Relaxed structures: Al2CS

Films of Al2CS with (11-20) faces were cut to different thicknesses. Each has the bulk's composition, and bare surfaces. Indices refer to the conventional cell of the ordered crystal (P3m1). The in-plane lattice was held at the bulk's, and all atoms relaxed.

Al2CS (P3m1), relaxed in PBE (GPAW):
{"group": "P3m1", "cell": {"a": 3.458, "c": 6.093}, "sites": [["Al", "1a", 0, 0, 0.0647], ["Al", "1b", "1/3", "2/3", 0.4365], ["C", "1a", 0, 0, 0.3796], ["S", "1b", "1/3", "2/3", 0.8692]]}

The (11-20) surface of Al2CS (P3m1), 3.5 Å film, relaxed in PBE (GPAW):
8
Lattice="6.0931 0 0 0 5.9892 0 0 0 14.7266" pbc="T T F"
S 0.931 2.984 6.389
C 3.899 4.935 6.522
Al 5.701 4.733 6.943
Al 3.179 3.319 7.158
Al 3.179 0.324 7.569
Al 5.701 1.739 7.783
C 3.899 1.94 8.205
S 0.931 5.979 8.338

The (11-20) surface of Al2CS (P3m1), 5.2 Å film, relaxed in PBE (GPAW):
12
Lattice="6.0931 0 0 0 5.9892 0 0 0 16.4533" pbc="T T F"
S 0.857 2.917 6.316
C 3.849 4.989 6.524
Al 5.689 4.789 6.627
Al 3.198 3.239 6.834
S 0.833 0.026 8.227
C 3.826 1.97 8.227
Al 5.801 2.087 8.227
Al 3.483 5.974 8.227
Al 3.198 3.239 9.619
Al 5.689 4.789 9.826
C 3.849 4.989 9.929
S 0.857 2.917 10.137

The (11-20) surface of Al2CS (P3m1), 6.9 Å film, relaxed in PBE (GPAW):
16
Lattice="6.0931 0 0 0 5.9892 0 0 0 18.1799" pbc="T T F"
S 0.862 2.925 6.27
Al 5.689 4.774 6.636
C 3.855 4.962 6.581
Al 3.152 3.253 6.967
Al 5.754 2.059 8.088
S 0.806 0.019 8.203
Al 3.486 0.004 8.196
C 3.815 1.967 8.243
C 3.815 4.961 9.937
S 0.806 3.014 9.976
Al 3.486 2.999 9.984
Al 5.754 5.054 10.092
Al 3.152 0.259 11.213
Al 5.689 1.78 11.544
C 3.855 1.967 11.599
S 0.862 5.92 11.91
